Relaxed structures: AgCuGa2O4

One point defect at a time was put into AgCuGa2O4: Ga vacancy; Ga interstitial. The perfect cell has 32 atoms. Its lattice was held, and the atoms relaxed.

A neutral Ga interstitial in AgCuGa2O4 (P-6m2), 32-atom cell, relaxed in PBEsol (VASP):
33
Lattice="5.9628 0 0 -2.9814 5.1639 0 0 0 11.8856" pbc="T T T"
Ag 0.226 3.573 0.045
Ga 0.127 0.073 1.233
O 3.113 1.797 2.212
O 0.133 1.684 2.312
O -1.457 4.437 2.312
O 1.676 4.41 2.255
Ga 3.119 0.098 3.127
Ga -1.379 2.647 3.129
Ga 1.644 2.652 3.127
Ga 0.157 0.091 3.813
O 0.132 3.519 4.113
O 1.716 0.991 4.291
O 4.538 0.969 4.279
O 3.109 3.446 4.279
Cu 0.173 3.543 5.942
Cu 1.774 1.024 6.082
Cu 4.553 1.017 6.077
Cu 3.157 3.435 6.077
O 0.221 3.57 7.762
O 1.715 0.99 7.868
O 4.69 0.99 7.863
O 3.202 3.567 7.863
Ga 3.201 0.099 8.806
Ga -1.244 2.725 8.797
Ga 1.686 2.723 8.806
Ga 0.222 0.128 8.851
O 3.201 1.848 9.814
O 0.223 1.872 9.811
O -1.249 4.421 9.811
O 1.692 4.42 9.809
Ag 4.589 1.06 11.5
Ag 3.212 3.444 11.5
Ag 1.792 1.035 11.577
